Relaxed structures: GaVTe4

One point defect at a time was put into GaVTe4: Ga-on-Te antisite (next to 1 Ga and 2 V); Te vacancy (next to 2 Ga and 1 V). The perfect cell has 24 atoms. Its lattice was held, and the atoms relaxed.

GaVTe4 (P2/m), spin-polarized, relaxed in PBE+D3(BJ):
{"group": "P2/m", "cell": {"a": 6.34, "b": 3.351, "c": 7.27, "beta": 96.41}, "sites": [["Ga", "1h", 0.5, 0.5, 0.5], ["Te", "2m", 0.2251, 0, 0.6846], ["Te", "2n", 0.2432, 0.5, 0.1554], ["V", "1d", 0.5, 0, 0]]}

A neutral Ga-on-Te antisite (next to 1 Ga and 2 V) in GaVTe4 (P2/m), 24-atom cell, spin-polarized, relaxed in PBE+D3(BJ):
24
Lattice="0 -6.7018 0 6.33 -3.3509 -0.3636 -0.7913 3.3509 14.5184" pbc="T T T"
V 3.135 -6.653 -0.149
V 3.135 -3.4 -0.149
Ga 1.106 -1.675 0.115
Te 1.386 -5.026 1.069
Te 4.696 -6.691 2.045
Te 4.696 -3.362 2.045
Ga 2.849 -5.026 3.428
Ga 3.238 -1.675 3.743
Te 1.191 -3.296 4.893
Te 1.191 -0.055 4.893
Te 4.432 -5.026 5.838
Te 4.609 -1.675 6.057
V 2.783 -6.701 7.098
V 2.783 -3.352 7.098
Te 1.049 -1.675 8.263
Te 1.167 -5.026 8.397
Te 4.406 -6.672 9.284
Te 4.406 -3.38 9.284
Ga 2.612 -1.675 10.57
Ga 2.657 -5.026 10.834
Te 0.8 -3.312 12.137
Te 0.8 -0.039 12.137
Te 4.051 -5.026 13.23
Te 4.079 -1.675 13.177

A neutral Te vacancy (next to 2 Ga and 1 V) in GaVTe4 (P2/m), 24-atom cell, spin-polarized, relaxed in PBE+D3(BJ):
23
Lattice="0 -6.7018 0 6.33 -3.3509 -0.3636 -0.7913 3.3509 14.5184" pbc="T T T"
V 3.165 -3.351 -0.144
Te 1.531 -5.059 1.096
Te 1.531 -1.642 1.096
Te 4.817 -3.351 2.03
Ga 3.086 -4.966 3.451
Ga 3.086 -1.736 3.451
Te 1.15 -3.351 4.766
Te 1.196 0 4.898
Te 4.471 -5.045 5.889
Te 4.471 -1.657 5.889
V 2.733 -3.351 7.018
V 2.723 0 7.091
Te 1.067 -5.016 8.304
Te 1.067 -1.685 8.304
Te 4.372 -6.702 9.244
Te 4.347 -3.351 9.237
Ga 2.572 -5.045 10.732
Ga 2.572 -1.657 10.732
Te 0.657 -3.351 12.104
Te 0.749 0 12.168
Te 4.055 -4.999 13.171
Te 4.055 -1.703 13.171
V 2.211 -3.351 14.154
